Relaxed structures: PdSe

The crystal structure of PdSe was changed from P42/m to zinc blende or NiAs type. The composition was held, and the atoms and the lattice relaxed within each structure's symmetry.

PdSe (P42/m), relaxed in PBE (VASP):
{"group": "P4_2/m", "cell": {"a": 6.838, "c": 7.01}, "sites": [["Pd", "2c", 0, 0.5, 0], ["Pd", "2e", 0, 0, 0.25], ["Pd", "4j", 0.2605, 0.53, 0.5], ["Se", "8k", 0.1941, 0.3072, 0.228]]}

PdSe (F-43m), unstable to distortion according to a learned potential, relaxed in PBE (VASP):
{"group": "F-43m", "cell": {"a": 5.702}, "sites": [["Pd", "4a", 0, 0, 0], ["Se", "4d", 0.25, 0.25, 0.75]]}

PdSe (P63/mmc), relaxed in PBE (VASP):
{"group": "P6_3/mmc", "cell": {"a": 3.873, "c": 5.77}, "sites": [["Pd", "2a", 0, 0, 0], ["Se", "2c", "1/3", "2/3", 0.25]]}
